Relaxed structures: LaLuAl2O6

Biaxial strain was applied to LaLuAl2O6 in the (0001) plane. Positive strain is tensile. The atoms and the rest of the lattice relaxed, so that the only stress is the imposed one.

LaLuAl2O6 (R3), -0.5% biaxial strain in the (0001) plane, relaxed in PBE (VASP):
{"group": "R3", "cell": {"a": 5.306, "c": 13.166}, "sites": [["Al", "3a", 0, 0, 0.1484], ["Al", "3a", 0, 0, 0.6505], ["La", "3a", 0, 0, 0.8964], ["Lu", "3a", 0, 0, 0.3771], ["O", "9b", 0.0096, 0.453, 0.9068], ["O", "9b", 0.0825, 0.7491, 0.7357]]}

LaLuAl2O6 (R3), +0.5% biaxial strain in the (0001) plane, relaxed in PBE (VASP):
{"group": "R3", "cell": {"a": 5.359, "c": 13.098}, "sites": [["Al", "3a", 0, 0, 0.1483], ["Al", "3a", 0, 0, 0.6502], ["La", "3a", 0, 0, 0.8967], ["Lu", "3a", 0, 0, 0.3774], ["O", "9b", 0.01, 0.4506, 0.9069], ["O", "9b", 0.0812, 0.7476, 0.7356]]}

LaLuAl2O6 (R3), +1% biaxial strain in the (0001) plane, relaxed in PBE (VASP):
{"group": "R3", "cell": {"a": 5.386, "c": 13.065}, "sites": [["Al", "3a", 0, 0, 0.1482], ["Al", "3a", 0, 0, 0.65], ["La", "3a", 0, 0, 0.8968], ["Lu", "3a", 0, 0, 0.3775], ["O", "9b", 0.0103, 0.4494, 0.9069], ["O", "9b", 0.0806, 0.7469, 0.7356]]}

LaLuAl2O6 (R3), +1% biaxial strain in the (0001) plane, other dimensions held, relaxed in PBE (VASP):
{"group": "R3", "cell": {"a": 5.386, "c": 13.131}, "sites": [["Al", "3a", 0, 0, 0.1481], ["Al", "3a", 0, 0, 0.6501], ["La", "3a", 0, 0, 0.8964], ["Lu", "3a", 0, 0, 0.3765], ["O", "9b", 0.0105, 0.4496, 0.9072], ["O", "9b", 0.0803, 0.7466, 0.7358]]}
